Relaxed structures: PtPd5Si3

One point defect at a time was put into PtPd5Si3: Si-on-Pd antisite (site 2 of 3); Pd vacancy (site 3 of 3). The perfect cell has 27 atoms. Its lattice was held, and the atoms relaxed.

PtPd5Si3 (Cm), relaxed in PBEsol (VASP):
{"group": "Cm", "cell": {"a": 6.518, "b": 11.082, "c": 3.474, "beta": 90.0}, "sites": [["Pd", "2a", 0.2375, 0.5, 0.9999], ["Pd", "4b", 0.1303, 0.1347, 0.9998], ["Pd", "4b", 0.3077, 0.3023, 0.4998], ["Pt", "2a", 0.3912, 0, 0.4998], ["Si", "2a", 0.0011, 0, 0.4998], ["Si", "4b", 0.4971, 0.1632, 0.0006]]}

A neutral Si-on-Pd antisite (site 2 of 3) in PtPd5Si3 (Cm), 27-atom cell, relaxed in PBEsol (VASP):
27
Lattice="-3.4745 -5.5409 -3.2589 3.4745 -5.5409 3.2589 -3.4745 0 6.5179" pbc="T T T"
Pd -3.497 -5.488 -1.562
Si -3.41 -7.141 0.104
Si -3.502 -3.763 0.058
Pt -5.214 -5.517 0.729
Pt -1.615 -5.368 0.799
Pd -1.866 -8.87 1.078
Pd -1.61 -2.302 1.318
Pd 0.014 -7.117 2.416
Pd -3.465 -4.094 2.433
Si -0.02 -3.943 2.39
Pd -3.511 -7.08 2.483
Si -5.233 -5.558 3.257
Si -1.731 -5.63 3.288
Si 1.724 -5.604 3.267
Pd -1.622 -3.338 4.319
Pd -5.196 -3.37 4.48
Pd -5.38 -7.831 4.605
Pd -1.716 -7.759 4.552
Pd -3.499 -5.615 4.97
Pd 0.017 -5.588 4.99
Pd -3.488 -1.466 5.609
Pd -3.486 -9.594 5.674
Si -3.46 -3.691 6.335
Si -0.039 -7.382 6.527
Si 0.047 -3.77 6.541
Si -3.402 -7.375 6.56
Pt -1.856 -5.352 7.29

A neutral Pd vacancy (site 3 of 3) in PtPd5Si3 (Cm), 27-atom cell, relaxed in PBEsol (VASP):
26
Lattice="-3.4745 -5.5409 -3.2589 3.4745 -5.5409 3.2589 -3.4745 0 6.5179" pbc="T T T"
Pd -3.426 -5.514 -1.567
Si -0.071 -3.767 0.005
Si -3.357 -3.743 0.022
Si 0.05 -7.325 0.051
Pt -1.76 -5.72 0.719
Pt -5.192 -5.43 0.701
Pd -1.795 -8.82 1.224
Pd -1.631 -2.165 1.245
Pd 0.046 -7.052 2.446
Pd -0.041 -4.065 2.41
Pd -3.386 -4.025 2.4
Pd -3.615 -7.039 2.46
Si 1.759 -5.505 3.238
Si -5.23 -5.441 3.215
Si -1.765 -5.633 3.272
Si -3.37 -1.805 3.304
Si -0.12 -1.811 3.304
Pd -1.78 -7.782 4.479
Pd -5.167 -3.296 4.46
Pd -1.75 -3.462 4.623
Pd -3.567 -5.597 4.949
Pd 0.026 -5.6 4.96
Pd -3.545 -9.518 5.652
Pd -3.395 -1.472 5.677
Si -0.015 -3.748 6.502
Pt -1.757 -5.454 7.21
